Relaxed structures: Ge3Si3N8

Biaxial strain was applied to Ge3Si3N8 in the (100) plane. Positive strain is tensile. Indices refer to the conventional cell of the ordered crystal (Pm). On the hexagonal axes of the simpler crystal in which Si and Ge aren't told apart, (100) is of the type {10-10}. The atoms and the rest of the lattice relaxed, so that the only stress is the imposed one.

Ge3Si3N8 (Pm), -0.5% biaxial strain in the (100) plane, relaxed in PBEsol (VASP):
{"group": "Pm", "cell": {"a": 7.805, "b": 2.978, "c": 7.829, "beta": 119.5}, "sites": [["Ge", "1a", 0.7621, 0, 0.1661], ["Ge", "1a", 0.8287, 0, 0.5951], ["Ge", "1b", 0.1772, 0.5, 0.4115], ["N", "1a", 0.0267, 0, 0.3376], ["N", "1a", 0.3043, 0, 0.9722], ["N", "1a", 0.657, 0, 0.6946], ["N", "1a", 0.6574, 0, 0.329], ["N", "1b", 0.3321, 0.5, 0.2933], ["N", "1b", 0.3394, 0.5, 0.6782], ["N", "1b", 0.6991, 0.5, 0.0159], ["N", "1b", 0.9837, 0.5, 0.6821], ["Si", "1a", 0.4038, 0, 0.2283], ["Si", "1b", 0.2388, 0.5, 0.8327], ["Si", "1b", 0.5898, 0.5, 0.7634]]}

Ge3Si3N8 (Pm), -1% biaxial strain in the (100) plane, relaxed in PBEsol (VASP):
{"group": "Pm", "cell": {"a": 7.766, "b": 2.963, "c": 7.843, "beta": 119.28}, "sites": [["Ge", "1a", 0.7626, 0, 0.1657], ["Ge", "1a", 0.8282, 0, 0.5925], ["Ge", "1b", 0.1779, 0.5, 0.414], ["N", "1a", 0.0264, 0, 0.3404], ["N", "1a", 0.3037, 0, 0.9727], ["N", "1a", 0.6566, 0, 0.3278], ["N", "1a", 0.6571, 0, 0.6935], ["N", "1b", 0.3307, 0.5, 0.2932], ["N", "1b", 0.3401, 0.5, 0.6794], ["N", "1b", 0.7009, 0.5, 0.0152], ["N", "1b", 0.9837, 0.5, 0.6811], ["Si", "1a", 0.4026, 0, 0.2278], ["Si", "1b", 0.2386, 0.5, 0.8331], ["Si", "1b", 0.5909, 0.5, 0.7637]]}

Ge3Si3N8 (Pm), -1.5% biaxial strain in the (100) plane, relaxed in PBEsol (VASP):
{"group": "Pm", "cell": {"a": 7.726, "b": 2.948, "c": 7.858, "beta": 119.07}, "sites": [["Ge", "1a", 0.7631, 0, 0.1652], ["Ge", "1a", 0.8278, 0, 0.59], ["Ge", "1b", 0.1785, 0.5, 0.4166], ["N", "1a", 0.026, 0, 0.3431], ["N", "1a", 0.3032, 0, 0.9733], ["N", "1a", 0.6559, 0, 0.3265], ["N", "1a", 0.6573, 0, 0.6922], ["N", "1b", 0.3293, 0.5, 0.2931], ["N", "1b", 0.3408, 0.5, 0.6806], ["N", "1b", 0.7028, 0.5, 0.0146], ["N", "1b", 0.9837, 0.5, 0.6801], ["Si", "1a", 0.4013, 0, 0.2272], ["Si", "1b", 0.2383, 0.5, 0.8335], ["Si", "1b", 0.5921, 0.5, 0.7639]]}

Ge3Si3N8 (Pm), -1.5% biaxial strain in the (100) plane, other dimensions held, relaxed in PBEsol (VASP):
{"group": "Pm", "cell": {"a": 7.726, "b": 2.948, "c": 7.786, "beta": 119.36}, "sites": [["Ge", "1a", 0.7611, 0, 0.1643], ["Ge", "1a", 0.8297, 0, 0.5928], ["Ge", "1b", 0.1763, 0.5, 0.4138], ["N", "1a", 0.0247, 0, 0.3413], ["N", "1a", 0.3055, 0, 0.9739], ["N", "1a", 0.6563, 0, 0.6911], ["N", "1a", 0.6566, 0, 0.3279], ["N", "1b", 0.3296, 0.5, 0.2935], ["N", "1b", 0.3402, 0.5, 0.6793], ["N", "1b", 0.7016, 0.5, 0.014], ["N", "1b", 0.985, 0.5, 0.6829], ["Si", "1a", 0.4026, 0, 0.2292], ["Si", "1b", 0.2401, 0.5, 0.8344], ["Si", "1b", 0.5907, 0.5, 0.7616]]}
